Relaxed structures: Ba3SrFe2O9

In Ba3SrFe2O9, every O atom was replaced by S or Se. Each began in the structure of Ba3SrFe2O9, and the atoms and the lattice relaxed within its symmetry.

Ba3SrFe2S9 (P3m1), spin-polarized, not the ground state, unstable to distortion according to a learned potential, relaxed in r2SCAN:
{"group": "P3m1", "cell": {"a": 6.598, "c": 10.228}, "sites": [["Ba", "1a", 0, 0, 0.9977], ["Ba", "1b", "1/3", "2/3", 0.2435], ["Ba", "1c", "2/3", "1/3", 0.7531], ["Fe", "1b", "1/3", "2/3", 0.8384], ["Fe", "1c", "2/3", "1/3", 0.1698], ["S", "3d", 0.1667, 0.3334, 0.7172], ["S", "3d", 0.3309, 0.1655, 0.2831], ["S", "3d", 0.5007, 0.0013, 0.9984], ["Sr", "1a", 0, 0, 0.5012]]}
